Relaxed structures: Al7P5As2

In Al7P5As2, every Al atom was replaced by Ga or In. Each began in the structure of Al7P5As2, and the atoms and the lattice relaxed within its symmetry.

Ga7P5As2 (R3m), held on the lattice of Al7P5As2, relaxed in r2SCAN:
{"group": "R3m", "cell": {"a": 3.914, "c": 67.117}, "sites": [["As", "3a", 0, 0, 0.608], ["As", "3a", 0, 0, 0.8919], ["Ga", "3a", 0, 0, 0.0011], ["Ga", "3a", 0, 0, 0.1417], ["Ga", "3a", 0, 0, 0.2877], ["Ga", "3a", 0, 0, 0.4282], ["Ga", "3a", 0, 0, 0.5715], ["Ga", "3a", 0, 0, 0.7147], ["Ga", "3a", 0, 0, 0.8552], ["P", "3a", 0, 0, 0.0365], ["P", "3a", 0, 0, 0.1771], ["P", "3a", 0, 0, 0.3229], ["P", "3a", 0, 0, 0.4635], ["P", "3a", 0, 0, 0.75]]}

Ga7P5As2 (R3m), held on the lattice of Al7P5As2, relaxed in PBEsol:
{"group": "R3m", "cell": {"a": 3.909, "c": 67.033}, "sites": [["As", "3a", 0, 0, 0.6081], ["As", "3a", 0, 0, 0.8918], ["Ga", "3a", 0, 0, 0.0012], ["Ga", "3a", 0, 0, 0.1417], ["Ga", "3a", 0, 0, 0.2877], ["Ga", "3a", 0, 0, 0.4282], ["Ga", "3a", 0, 0, 0.5715], ["Ga", "3a", 0, 0, 0.7147], ["Ga", "3a", 0, 0, 0.8551], ["P", "3a", 0, 0, 0.0365], ["P", "3a", 0, 0, 0.177], ["P", "3a", 0, 0, 0.323], ["P", "3a", 0, 0, 0.4635], ["P", "3a", 0, 0, 0.75]]}
